Relaxed structures: NbSiAs

In NbSiAs, one Nb atom in 8 was replaced by V, Zr or Ta. All runs used one cell of 24 atoms, in which the atoms and the lattice relaxed.

V substituting for Nb in NbSiAs (P4/nmm), 1 in 8, relaxed in r2SCAN (VASP):
{"group": "I4mm", "cell": {"a": 6.98, "c": 15.732}, "sites": [["As", "2a", 0, 0, 0.4457], ["As", "2a", 0, 0, 0.9445], ["As", "4b", 0, 0.5, 0.4433], ["As", "8c", 0.2455, 0.2455, 0.5578], ["Nb", "2a", 0, 0, 0.1226], ["Nb", "4b", 0, 0.5, 0.1223], ["Nb", "8c", 0.2497, 0.2497, 0.8771], ["Si", "8d", 0, 0.2476, 0.7481], ["Si", "8d", 0, 0.2502, 0.2498], ["V", "2a", 0, 0, 0.625]]}

V substituting for Nb in NbSiAs (P4/nmm), 1 in 8, relaxed in PBEsol (VASP):
{"group": "I4mm", "cell": {"a": 6.928, "c": 15.651}, "sites": [["As", "2a", 0, 0, 0.4467], ["As", "2a", 0, 0, 0.9455], ["As", "4b", 0, 0.5, 0.4443], ["As", "8c", 0.2456, 0.2456, 0.5569], ["Nb", "2a", 0, 0, 0.1225], ["Nb", "4b", 0, 0.5, 0.1223], ["Nb", "8c", 0.2497, 0.2497, 0.8772], ["Si", "8d", 0, 0.2476, 0.748], ["Si", "8d", 0, 0.2503, 0.2498], ["V", "2a", 0, 0, 0.6248]]}

Zr substituting for Nb in NbSiAs (P4/nmm), 1 in 8, relaxed in r2SCAN (VASP):
{"group": "I4mm", "cell": {"a": 7.026, "c": 15.954}, "sites": [["As", "2a", 0, 0, 0.4407], ["As", "2a", 0, 0, 0.943], ["As", "4b", 0, 0.5, 0.4435], ["As", "8c", 0.2462, 0.2462, 0.0563], ["Nb", "2a", 0, 0, 0.1226], ["Nb", "4b", 0, 0.5, 0.1232], ["Nb", "8c", 0.2497, 0.2497, 0.3772], ["Si", "8d", 0, 0.2505, 0.2501], ["Si", "8d", 0, 0.2507, 0.7514], ["Zr", "2a", 0, 0, 0.6202]]}

Zr substituting for Nb in NbSiAs (P4/nmm), 1 in 8, relaxed in PBEsol (VASP):
{"group": "I4mm", "cell": {"a": 6.972, "c": 15.858}, "sites": [["As", "2a", 0, 0, 0.4419], ["As", "2a", 0, 0, 0.9438], ["As", "4b", 0, 0.5, 0.4444], ["As", "8c", 0.2465, 0.2465, 0.0553], ["Nb", "2a", 0, 0, 0.1225], ["Nb", "4b", 0, 0.5, 0.1231], ["Nb", "8c", 0.2497, 0.2497, 0.3773], ["Si", "8d", 0, 0.2504, 0.2501], ["Si", "8d", 0, 0.2506, 0.7514], ["Zr", "2a", 0, 0, 0.6204]]}

Ta substituting for Nb in NbSiAs (P4/nmm), 1 in 8, relaxed in r2SCAN (VASP):
{"group": "I4mm", "cell": {"a": 7.006, "c": 15.82}, "sites": [["As", "2a", 0, 0, 0.4436], ["As", "2a", 0, 0, 0.9432], ["As", "4b", 0, 0.5, 0.4434], ["As", "8c", 0.2496, 0.2496, 0.5567], ["Nb", "2a", 0, 0, 0.1229], ["Nb", "4b", 0, 0.5, 0.1229], ["Nb", "8c", 0.25, 0.25, 0.3772], ["Si", "8d", 0, 0.25, 0.25], ["Si", "8d", 0, 0.25, 0.7499], ["Ta", "2a", 0, 0, 0.6229]]}

Ta substituting for Nb in NbSiAs (P4/nmm), 1 in 8, relaxed in PBEsol (VASP):
{"group": "I4mm", "cell": {"a": 6.952, "c": 15.744}, "sites": [["As", "2a", 0, 0, 0.4445], ["As", "2a", 0, 0, 0.9443], ["As", "4b", 0, 0.5, 0.4444], ["As", "8c", 0.2499, 0.2499, 0.5556], ["Nb", "2a", 0, 0, 0.1228], ["Nb", "4b", 0, 0.5, 0.1228], ["Nb", "8c", 0.2499, 0.2499, 0.3772], ["Si", "8d", 0, 0.25, 0.25], ["Si", "8d", 0, 0.2501, 0.75], ["Ta", "2a", 0, 0, 0.6227]]}
